Relaxed structures: MoPt

Films of MoPt with (001) faces were cut to different thicknesses. Each has the bulk's composition, and bare surfaces. Indices refer to the conventional cell of the ordered crystal (Pmma). On the hexagonal axes of the simpler crystal in which Mo and Pt aren't told apart, (001) is of the type {10-10}. The in-plane lattice was held at the bulk's, and all atoms relaxed.

The (001) surface of MoPt (Pmma), 4.9 Å film, relaxed in PBEsol (GPAW):
4
Lattice="4.4552 0 0 0 2.7192 0 0 0 16.297" pbc="T T F"
Pt 1.114 1.36 6.657
Mo 3.341 0 7.316
Mo 1.114 0 8.981
Pt 3.341 1.36 9.64

The (001) surface of MoPt (Pmma), 9.8 Å film, relaxed in PBEsol (GPAW):
8
Lattice="4.4552 0 0 0 2.7192 0 0 0 21.2097" pbc="T T F"
Pt 1.114 1.36 6.646
Mo 3.341 0 7.313
Mo 1.114 0 8.95
Pt 3.341 1.36 9.796
Pt 1.114 1.36 11.414
Mo 3.341 0 12.26
Mo 1.114 0 13.897
Pt 3.341 1.36 14.564

The (001) surface of MoPt (Pmma), 14.7 Å film, relaxed in PBEsol (GPAW):
12
Lattice="4.4552 0 0 0 2.7192 0 0 0 26.1223" pbc="T T F"
Pt 1.114 1.36 6.642
Mo 3.341 0 7.314
Mo 1.114 0 8.945
Pt 3.341 1.36 9.805
Pt 1.114 1.36 11.412
Mo 3.341 0 12.261
Mo 1.114 0 13.862
Pt 3.341 1.36 14.71
Pt 1.114 1.36 16.317
Mo 3.341 0 17.177
Mo 1.114 0 18.808
Pt 3.341 1.36 19.48

The (001) surface of MoPt (Pmma), 19.7 Å film, relaxed in PBEsol (GPAW):
16
Lattice="4.4552 0 0 0 2.7192 0 0 0 31.035" pbc="T T F"
Pt 1.114 1.36 6.643
Mo 3.341 0 7.318
Mo 1.114 0 8.947
Pt 3.341 1.36 9.805
Pt 1.114 1.36 11.414
Mo 3.341 0 12.261
Mo 1.114 0 13.861
Pt 3.341 1.36 14.718
Pt 1.114 1.36 16.317
Mo 3.341 0 17.174
Mo 1.114 0 18.774
Pt 3.341 1.36 19.621
Pt 1.114 1.36 21.23
Mo 3.341 0 22.088
Mo 1.114 0 23.717
Pt 3.341 1.36 24.392
